Relaxed structures: MnGeO3

Biaxial strain was applied to MnGeO3 in the (0001) plane. Positive strain is tensile. Indices refer to the conventional cell of the ordered crystal (R-3). The atoms and the rest of the lattice relaxed, so that the only stress is the imposed one.

MnGeO3 (R-3), -0.5% biaxial strain in the (0001) plane, spin-polarized, relaxed in r2SCAN (VASP):
{"group": "R-3", "cell": {"a": 4.992, "c": 14.43}, "sites": [["Ge", "6c", 0, 0, 0.1574], ["Mn", "6c", 0, 0, 0.3622], ["O", "18f", 0.0129, 0.3803, 0.4259]]}

MnGeO3 (R-3), -0.5% biaxial strain in the (0001) plane, spin-polarized, relaxed in PBEsol (GPAW):
{"group": "R-3", "cell": {"a": 4.997, "c": 14.444}, "sites": [["Ge", "6c", 0, 0, 0.1575], ["Mn", "6c", 0, 0, 0.3622], ["O", "18f", 0.0136, 0.6346, 0.4253]]}

MnGeO3 (R-3), -1% biaxial strain in the (0001) plane, spin-polarized, relaxed in r2SCAN (VASP):
{"group": "R-3", "cell": {"a": 4.967, "c": 14.488}, "sites": [["Ge", "6c", 0, 0, 0.1575], ["Mn", "6c", 0, 0, 0.3617], ["O", "18f", 0.0127, 0.633, 0.426]]}

MnGeO3 (R-3), -1% biaxial strain in the (0001) plane, spin-polarized, relaxed in PBEsol (GPAW):
{"group": "R-3", "cell": {"a": 4.972, "c": 14.512}, "sites": [["Ge", "6c", 0, 0, 0.1577], ["Mn", "6c", 0, 0, 0.3615], ["O", "18f", 0.0134, 0.6351, 0.4254]]}

MnGeO3 (R-3), -1.5% biaxial strain in the (0001) plane, spin-polarized, relaxed in r2SCAN (VASP):
{"group": "R-3", "cell": {"a": 4.941, "c": 14.551}, "sites": [["Ge", "6c", 0, 0, 0.1577], ["Mn", "6c", 0, 0, 0.3609], ["O", "18f", 0.0126, 0.6336, 0.4262]]}

MnGeO3 (R-3), -1.5% biaxial strain in the (0001) plane, spin-polarized, relaxed in PBEsol (GPAW):
{"group": "R-3", "cell": {"a": 4.947, "c": 14.58}, "sites": [["Ge", "6c", 0, 0, 0.1579], ["Mn", "6c", 0, 0, 0.3608], ["O", "18f", 0.0133, 0.3776, 0.4256]]}

MnGeO3 (R-3), -1.5% biaxial strain in the (0001) plane, other dimensions held, spin-polarized, relaxed in r2SCAN (VASP):
{"group": "R-3", "cell": {"a": 4.941, "c": 14.372}, "sites": [["Ge", "6c", 0, 0, 0.1573], ["Mn", "6c", 0, 0, 0.3613], ["O", "18f", 0.0127, 0.6332, 0.4256]]}

MnGeO3 (R-3), -1.5% biaxial strain in the (0001) plane, other dimensions held, spin-polarized, relaxed in PBEsol (GPAW):
{"group": "R-3", "cell": {"a": 4.947, "c": 14.39}, "sites": [["Ge", "6c", 0, 0, 0.1575], ["Mn", "6c", 0, 0, 0.3612], ["O", "18f", 0.0134, 0.3781, 0.425]]}
